Ba3Rh6ZnCd2 (C2/m)

This crystal was built from BaRh2Zn (R-3m) by replacing 66.7% of the Zn by Cd in an ordered pattern.

r2SCAN: meta-GGA DFT, gave the structure
PBEsol: plane-wave DFT, relaxed for itself
PET-OMat-S: machine-learned potential, relaxed for itself

Computing times, on virtual CPUs of a shared AMD EPYC server
Method | k-points | One run
r2SCAN | 6×6×6 | 2.5 min on 2 CPUs
PBEsol | 6×6×6 | 3.3 min on 1 CPU
PET-OMat-S | n/a | under 1 s on 1 CPU
One run is the wall time to compute the 12-atom cell from scratch, at fixed geometry with those k-points, plus any analysis of its bands, orbitals and charges, which differs between methods.

The density of states is a broadened average over interpolated bands, and can be 20% or more from the value at the Fermi level itself.

The crystal is monoclinic (C2/m). Its primitive cell in fractional coordinates:
a, b, c = 6.064, 7.611, 7.947 Å; α, β, γ = 110.39°, 77.42°, 70°
Cd 0.0001 0.4999 0.9998
Cd 0.6666 0.8334 0.6668
Zn 0.3333 0.1667 0.3333
Rh 0.6774 0.85 0.3333
Rh 0.0263 0.5017 0.6591
Rh 0.3521 0.1759 0.0076
Rh 0.9893 0.4833 0.3333
Rh 0.3146 0.1574 0.6591
Rh 0.6404 0.8316 0.0076
Ba 0.9974 0.0026 0.0051
Ba 0.3333 0.6667 0.3333
Ba 0.6692 0.3308 0.6615

Property | r2SCAN | PBEsol | PET-OMat-S
Formation energy (eV/atom) | −0.270 | −0.165 | −0.181
Volume per atom (Å³) | 24.87 | 24.19 | 25.88
Bulk modulus (GPa) | n/a | 75 | 59
Density of states within 0.4 eV of E_F (states/eV per atom) | 0.68 | 0.76 | n/a
Shear modulus (GPa) | n/a | 29 | 21
Debye temperature from elasticity (K) | n/a | 226 | 193

It has no band gap in r2SCAN, and the states at the Fermi level are mainly Rh d.

At 0 K, r2SCAN finds no imaginary vibration at the zone centre. Its r2SCAN energy of mixing from BaRh2Zn and BaRh2Cd in the R-3m structure is +6 meV/atom.